Relaxed structures: Ti2PdNiSi4

One point defect at a time was put into Ti2PdNiSi4: Pd-on-Si antisite (next to 2 Ni, 1 Pd, 3 Si and 4 Ti); Ti vacancy (11-fold site). The perfect cell has 32 atoms. Its lattice was held, and the atoms relaxed.

Ti2PdNiSi4 (Pm), relaxed in PBEsol (VASP):
{"group": "Pm", "cell": {"a": 5.115, "b": 3.693, "c": 5.984, "beta": 91.48}, "sites": [["Ni", "1b", 0.1903, 0.5, 0.9972], ["Pd", "1a", 0.8218, 0, 0.0038], ["Si", "1a", 0.1931, 0, 0.7428], ["Si", "1a", 0.3912, 0, 0.1709], ["Si", "1b", 0.5788, 0.5, 0.8218], ["Si", "1b", 0.8227, 0.5, 0.2675], ["Ti", "1a", 0.7217, 0, 0.5318], ["Ti", "1b", 0.2805, 0.5, 0.4641]]}

A neutral Pd-on-Si antisite (next to 2 Ni, 1 Pd, 3 Si and 4 Ti) in Ti2PdNiSi4 (Pm), 32-atom cell, relaxed in PBEsol (VASP):
32
Lattice="-5.9073 0 -5.0489 6.0594 0 -5.1799 0.0761 -7.3853 -5.1144" pbc="T T T"
Si -0.857 -5.549 -12.333
Pd 0.188 -3.646 -11.16
Si 1.758 -5.528 -11.12
Ni 0.238 -5.435 -9.301
Si -1.402 -3.716 -9.23
Ni 0.075 -1.837 -9.248
Ti 2.824 -1.897 -8.886
Ti -3.16 -5.488 -8.821
Ti 2.941 -5.538 -8.794
Ti -3.042 -1.848 -8.729
Si -4.831 -3.699 -8.163
Si 1.152 -3.687 -8.228
Si 1.136 0 -8.203
Si 4.997 -1.875 -7.391
Si -0.986 -5.51 -7.326
Si -0.933 -1.836 -7.218
Ti 3.284 -3.682 -6.574
Ti -2.699 -3.703 -6.509
Ti -2.667 0 -6.457
Ti 3.243 0 -6.526
Si 1.684 -5.553 -6.15
Si -4.299 -1.832 -6.084
Pd 0.111 -3.74 -6.045
Si 1.682 -1.858 -6.006
Pd 0.116 0 -6.003
Ni 0.162 -1.95 -4.186
Si 4.503 0 -4.174
Ni -0.001 -5.548 -4.134
Si -1.478 -3.67 -4.116
Pd -1.479 0 -3.774
Si 1.043 0 -3.224
Pd 0.043 0 -0.919

A neutral Ti vacancy (11-fold site) in Ti2PdNiSi4 (Pm), 32-atom cell, relaxed in PBEsol (VASP):
31
Lattice="-5.9073 0 -5.0489 6.0594 0 -5.1799 0.0761 -7.3853 -5.1144" pbc="T T T"
Si -0.881 -5.569 -12.386
Si 2.008 -5.754 -11.358
Pd 0.275 -3.81 -11.111
Ni 0.053 -1.845 -9.301
Ni 0.04 -5.542 -9.158
Si -1.423 -3.695 -9.239
Ti 2.841 -5.502 -8.843
Ti 2.913 -1.822 -8.805
Ti -3.07 -5.563 -8.739
Si -4.885 -3.728 -8.175
Si 1.098 -3.657 -8.241
Si 1.17 0 -8.203
Si -0.957 -1.816 -7.272
Si 5.004 -1.817 -7.192
Si -0.979 -5.568 -7.126
Ti 3.289 -3.694 -6.574
Ti -2.695 -3.692 -6.509
Ti -2.734 0 -6.52
Si 1.932 -1.631 -6.244
Si 1.676 -5.503 -6.024
Pd 0.199 -3.575 -5.996
Si -4.307 -1.882 -5.958
Pd 0.123 0 -5.965
Si 4.425 0 -4.307
Ni -0.023 -5.541 -4.187
Si -1.499 -3.69 -4.125
Si -1.487 0 -4.101
Ni -0.036 -1.844 -4.044
Ti 2.765 -1.883 -3.728
Si 1.046 0 -3.111
Pd 0.099 0 -0.866
